Computed properties of MoV2TaC4 (R3m)

This crystal was built from TiV2TaC4 (R3m; itself made from TaC by substitution) by replacing Ti by Mo.

How was it computed?
We optimised the atoms and lattice with plane-wave r2SCAN in our DFT code, keeping the symmetry. For comparison we relaxed it with the hybrid HSE06 (our DFT code) and PBEsol (our DFT code).

Computing times, on virtual CPUs of a shared AMD EPYC server
Method | k-points | One run
r2SCAN (our DFT code) | 14×14×14 | 3 min on 1 CPU
r2SCAN (VASP) | 14×14×14 | not given
PBEsol (our DFT code) | 14×14×14 | 2 min on 1 CPU
r2SCAN+SOC (our DFT code) | 14×14×14 | 3.4 min on 2 CPUs
HSE06 (our DFT code) | 11×11×11 | 90 s on 12 CPUs
HISS (our DFT code) | 11×11×11 | 2.4 min on 12 CPUs
PBEsol+DMFT (w2dynamics) | 12×12×12 | not given
One run is the wall time to compute the 8-atom cell from scratch, at fixed geometry with those k-points, plus any analysis of its bands, orbitals and charges, which differs between methods. DMFT's k-points and times are for primitive cells, which can have fewer atoms, and one run covers its bands and all the iterations of its loop.

A machine-learned potential finds that this structure, once disturbed, distorts and gains at least 5 meV per atom. The formation energy's elemental references include diamond-cubic C. HSE06 tends to make a metal's bands too wide and its moments too large, so a GGA is often nearer to measurement. The density of states is a broadened average over interpolated bands, and can be 20% or more from the value at the Fermi level itself.

Where are the atoms?
The crystal is trigonal, R3m (No. 160, hexagonal axes), with a = 3.042 Å, c = 29.550 Å. Its sites are C 3a (0, 0, 0.6210), 3a (0, 0, 0.8744), 3a (0, 0, 0.1291), 3a (0, 0, 0.3755); Mo 3a (0, 0, 0.7513); V 3a (0, 0, 0.2467), 3a (0, 0, 0.5036); Ta 3a (0, 0, 0.9984).

What does the calculation predict?
Property | r2SCAN | HSE06 | PBEsol
Formation energy (eV/atom) | −0.431 | −0.393 | −0.394
Volume per atom (Å³) | 9.87 | 9.67 | 9.68
Bulk modulus (GPa) | n/a | n/a | 330
Density of states at E_F (states/eV per atom) | 0.42 | 0.28 | 0.44

It has no band gap in r2SCAN, and the states at the Fermi level are mainly V d and Mo d. It has none in HSE06 or HISS either. SOGGA11 in the program VASP disagrees on the formation energy, giving −0.582 eV/atom. Dynamical mean-field theory (PBEsol+DMFT in w2dynamics; U = 3.2 eV and J = 0.53 eV on Mo d; U = 4.9 eV and J = 0.64 eV on V d) describes the paramagnet at 600 K. Such results depend on U and J. The paramagnet is a Fermi liquid. It has a mass enhancement of 1.1 and no large unscreened d moment.

What is known of its stability?
At 0 K, PBEsol finds no imaginary vibration at the zone centre, though the machine-learned potential PET-OMat-S finds it unstable, with imaginary vibration in a supercell of 32 atoms (down to 161i cm⁻¹).